Monoclinic TaSn2S3Te2Se from first principles

TaSn2S3Te2Se was modelled from TaSn2S3Se3 (Cm; itself made from SnSe2 by substitution) by replacing 66.7% of the Se by Te in an ordered pattern.

How was it computed?
We optimised the atoms and lattice with plane-wave r2SCAN+D3(BJ) in VASP, keeping the symmetry. We then ran the hybrid HSE06+D3(BJ) (VASP) and MVS (VASP) on the result. For comparison we relaxed it with rev-vdW-DF2 (VASP).

Computing times, on virtual CPUs of a shared Intel Xeon server
Method | k-points | One run
r2SCAN+D3(BJ) (VASP) | 9×9×4 | not given
r2SCAN+D3(BJ) (GPAW) | 9×9×4 | 15 min on 8 CPUs
rev-vdW-DF2 (VASP) | 9×9×4 | not given
MVS (VASP) | 9×9×4 | not given
HSE06+D3(BJ) (VASP) | 8×8×4 | not given
One run is the wall time to compute the 9-atom cell from scratch, at fixed geometry with those k-points, plus any analysis of its bands, orbitals and charges, which differs between methods. HSE06+D3(BJ) (VASP) takes its exact exchange from every second k-point along each axis.

The formation energy's elemental references include the S8 molecule. HSE06+D3(BJ) tends to make a metal's bands too wide and its moments too large, so a GGA is often nearer to measurement. MVS is the meta-GGA “made very simple”, a forerunner of SCAN. The density of states is a broadened average over interpolated bands, and can be 20% or more from the value at the Fermi level itself.

Where are the atoms?
The crystal is monoclinic (Cm). Its primitive cell in fractional coordinates:
a, b, c = 3.675, 7.37, 9.428 Å; α, β, γ = 104.93°, 90°, 104.44°
S 0.8164 0.6327 0.8414
S 0.4733 0.9467 0.1809
S 0.854 0.7079 0.5005
Te 0.208 0.4161 0.1253
Te 0.135 0.2699 0.557
Se 0.5195 0.039 0.7971
Sn 0.9948 0.9896 0.0015
Sn 0.6585 0.317 0.3299
Ta 0.3405 0.681 0.6662

What does the calculation predict?
Property | r2SCAN+D3(BJ) | HSE06+D3(BJ) | rev-vdW-DF2 | MVS
Formation energy (eV/atom) | −0.527 | n/a | −0.469 | n/a
Volume per atom (Å³) | 26.48 | n/a | 26.27 | n/a
Density of states within 0.4 eV of E_F (states/eV per atom) | 0.35 | 0.22 | 0.40 | 0.30

It has no band gap in r2SCAN+D3(BJ). It has none in HSE06+D3(BJ) either.

What is known of its stability?
Its r2SCAN+D3(BJ) energy of mixing from TaSn2S3Se3 and TaSn2S3Te3 in the Cm structure is −7 meV/atom.